Relaxed structures: Sc3AlN4

The amount of C in Sc3AlN4 was varied, by putting it in place of one N atom (next to 2 Al and 4 Sc) in cells of 32, 16 and 8 atoms. In each cell the atoms and the lattice relaxed.

Sc3AlN4 (Cmmm), relaxed in PBEsol (VASP):
{"group": "Cmmm", "cell": {"a": 6.176, "b": 8.804, "c": 3.099}, "sites": [["Al", "2c", 0, 0.5, 0.5], ["N", "4g", 0.2367, 0.5, 0], ["N", "4j", 0, 0.2533, 0.5], ["Sc", "2d", 0, 0, 0.5], ["Sc", "4e", 0.25, 0.25, 0]]}

C substituting for N (next to 2 Al and 4 Sc) in Sc3AlN4 (Cmmm), 6.25% C, relaxed in PBEsol (VASP):
{"group": "Fmm2", "cell": {"a": 6.213, "b": 17.688, "c": 12.36}, "sites": [["Al", "8b", 0.25, 0.25, 0.0002], ["Al", "8d", 0.2468, 0, 0.251], ["C", "4a", 0, 0, 0.8685], ["N", "4a", 0, 0, 0.1347], ["N", "4a", 0, 0, 0.3685], ["N", "4a", 0, 0, 0.6308], ["N", "8c", 0, 0.2497, 0.382], ["N", "8c", 0, 0.25, 0.618], ["N", "16e", 0.2488, 0.1251, 0.2494], ["N", "16e", 0.2493, 0.1274, 0.5002], ["Sc", "8b", 0.25, 0.25, 0.2494], ["Sc", "8c", 0, 0.1249, 0.625], ["Sc", "8c", 0, 0.1252, 0.3748], ["Sc", "8c", 0, 0.1252, 0.1246], ["Sc", "8c", 0, 0.1263, 0.875], ["Sc", "8d", 0.2498, 0, 0.4996]]}

C substituting for N (next to 2 Al and 4 Sc) in Sc3AlN4 (Cmmm), 12.5% C, relaxed in PBEsol (VASP):
16
Lattice="6.1917 0 0 0 0 6.2388 3.0958 -4.4296 3.1194" pbc="T T T"
C 1.637 0 0
N 4.573 0 0
N 3.102 -2.199 1.562
Sc 0.005 0 1.562
Al 3.081 0 1.574
Sc 4.643 -2.196 3.119
Sc 7.743 -2.223 3.119
N 1.632 0 3.119
N 4.533 0 3.119
N 3.102 -2.199 4.677
N 6.197 -2.231 4.681
Sc 0.005 0 4.677
Al 3.081 0 4.665
Sc 4.647 -2.206 6.239
Sc 7.739 -2.233 6.239
N 6.197 -2.231 7.796

C substituting for N (next to 2 Al and 4 Sc) in Sc3AlN4 (Cmmm), 25% C, relaxed in PBEsol (VASP):
8
Lattice="0 0 3.0901 3.1293 -4.4965 0 3.1293 4.4965 0" pbc="T T T"
Sc 4.691 -2.233 0
C 1.641 0 0
N 4.598 0 0
Sc 4.691 2.233 0
N 3.14 -2.238 1.545
Al 3.163 0 1.545
Sc 6.228 0 1.545
N 3.14 2.238 1.545
